Tetragonal Ti4MnRh3 from first principles

The starting structure is a calculated one from the Alexandria database (agm005981159).

The geometry is from r2SCAN (our DFT code, 500 eV cutoff) under symmetry constraints. Single-point runs followed with the hybrid HSE06 (our DFT code). Values from PBEsol (our DFT code) and the machine-learned potential PET-OMat-S follow a separate relaxation.

Computing times, on virtual CPUs of a shared AMD EPYC server
Method | k-points | One run
r2SCAN (our DFT code) | 12×12×3 | 49 s on 1 CPU
r2SCAN (VASP) | 12×12×3 | not given
PBEsol (our DFT code) | 12×12×3 | 35 s on 1 CPU
mBEEF (VASP) | 12×12×3 | not given
r2SCAN+rVV10 (our DFT code) | 12×12×3 | 49 s on 1 CPU
HSE06 (our DFT code) | 11×11×3 | 37 s on 6 CPUs
PET-OMat-S | n/a | under 1 s on 1 CPU
One run is the wall time to compute the 8-atom cell from scratch, at fixed geometry with those k-points, plus any analysis of its bands, orbitals and charges, which differs between methods.

The properties listed below are for a state with no moment on Mn. The formation energy's elemental references include antiferromagnetic fcc Mn. HSE06 tends to make a metal's bands too wide and its moments too large, so a GGA is often nearer to measurement. The density of states is a broadened average over interpolated bands, and can be 20% or more from the value at the Fermi level itself.

{"space_group": "P4/mmm (No. 123)", "abc_angstrom": [2.994, 2.994, 12.712], "angles": [90, 90, 90], "sites": [["Ti", "2g", 0, 0, 0.1121], ["Ti", "2g", 0, 0, 0.37], ["Mn", "1c", 0.5, 0.5, 0], ["Rh", "1d", 0.5, 0.5, 0.5], ["Rh", "2h", 0.5, 0.5, 0.242]]}

Property | Method and value
Formation energy (eV/atom) | r2SCAN gives −0.682, PBEsol gives −0.686, PET-OMat-S gives −0.677
Volume per atom (Å³) | r2SCAN gives 14.25, PBEsol gives 13.96, PET-OMat-S gives 14.49
Bulk modulus (GPa) | PBEsol gives 209, PET-OMat-S gives 183
Density of states at E_F (states/eV per atom) | r2SCAN gives 0.85, HSE06 gives 0.59, PBEsol gives 0.83
Shear modulus (GPa) | PBEsol gives 62, PET-OMat-S gives 55
Debye temperature from elasticity (K) | PBEsol gives 382, PET-OMat-S gives 362

It has no band gap in r2SCAN, and the states at the Fermi level are mainly Ti d and Rh d. It has none in HSE06 either.

At 0 K, PBEsol finds no imaginary vibration at the zone centre, though PET-OMat-S finds it unstable, with imaginary vibration in a supercell of 32 atoms (down to 60i cm⁻¹).